Relaxed structures: ZrMoSi

In ZrMoSi, a fraction x of the Mo atoms was replaced by W. Every composition used one cell of 12 atoms with 4 of these sites, and the atoms and the lattice relaxed.

ZrMoSi (Fmmm), relaxed in r2SCAN (VASP):
{"group": "Fmmm", "cell": {"a": 5.356, "b": 5.359, "c": 14.368}, "sites": [["Mo", "8e", 0.25, 0.25, 0], ["Si", "8i", 0, 0, 0.1309], ["Zr", "8i", 0, 0, 0.3261]]}

ZrMoSi (Fmmm), relaxed in PBEsol (Quantum ESPRESSO):
{"group": "Fmmm", "cell": {"a": 5.309, "b": 5.315, "c": 14.258}, "sites": [["Mo", "8e", 0.25, 0.25, 0], ["Si", "8i", 0, 0, 0.369], ["Zr", "8i", 0, 0, 0.1742]]}

Zr4Mo3WSi4 (C2/m), relaxed in PBEsol (Quantum ESPRESSO):
{"group": "C2/m", "cell": {"a": 5.323, "b": 14.245, "c": 5.319, "beta": 91.04}, "sites": [["Mo", "2b", 0, 0.5, 0], ["Mo", "2c", 0, 0, 0.5], ["Mo", "2d", 0, 0.5, 0.5], ["Si", "8j", 0.2499, 0.3691, 0.2501], ["W", "2a", 0, 0, 0], ["Zr", "8j", 0.2498, 0.174, 0.2497]]}

Zr2MoWSi2 (C2/m), relaxed in r2SCAN (VASP):
{"group": "C2/m", "cell": {"a": 5.378, "b": 14.305, "c": 3.743, "beta": 134.07}, "sites": [["Mo", "2c", 0, 0, 0.5], ["Si", "4g", 0, 0.3695, 0], ["W", "2d", 0, 0.5, 0.5], ["Zr", "4g", 0, 0.173, 0]]}

Zr2MoWSi2 (C2/m), relaxed in PBEsol (Quantum ESPRESSO):
{"group": "C2/m", "cell": {"a": 5.328, "b": 14.231, "c": 3.704, "beta": 134.0}, "sites": [["Mo", "2d", 0, 0.5, 0.5], ["Si", "4g", 0, 0.369, 0], ["W", "2c", 0, 0, 0.5], ["Zr", "4g", 0, 0.1737, 0]]}

Zr4MoW3Si4 (C2/m), unstable to distortion according to a learned potential, relaxed in PBEsol (Quantum ESPRESSO):
{"group": "C2/m", "cell": {"a": 5.341, "b": 14.217, "c": 5.337, "beta": 90.37}, "sites": [["Mo", "2c", 0, 0, 0.5], ["Si", "8j", 0.2496, 0.1309, 0.7497], ["W", "2a", 0, 0, 0], ["W", "2b", 0, 0.5, 0], ["W", "2d", 0, 0.5, 0.5], ["Zr", "8j", 0.2495, 0.3266, 0.7505]]}

ZrWSi (Fmmm), relaxed in r2SCAN (VASP):
{"group": "Fmmm", "cell": {"a": 5.39, "b": 5.394, "c": 14.279}, "sites": [["Si", "8i", 0, 0, 0.3697], ["W", "8e", 0.25, 0.25, 0], ["Zr", "8i", 0, 0, 0.1724]]}

ZrWSi (Fmmm), relaxed in PBEsol (Quantum ESPRESSO):
{"group": "Fmmm", "cell": {"a": 5.345, "b": 5.35, "c": 14.204}, "sites": [["Si", "8i", 0, 0, 0.3691], ["W", "8e", 0.25, 0.25, 0], ["Zr", "8i", 0, 0, 0.1731]]}
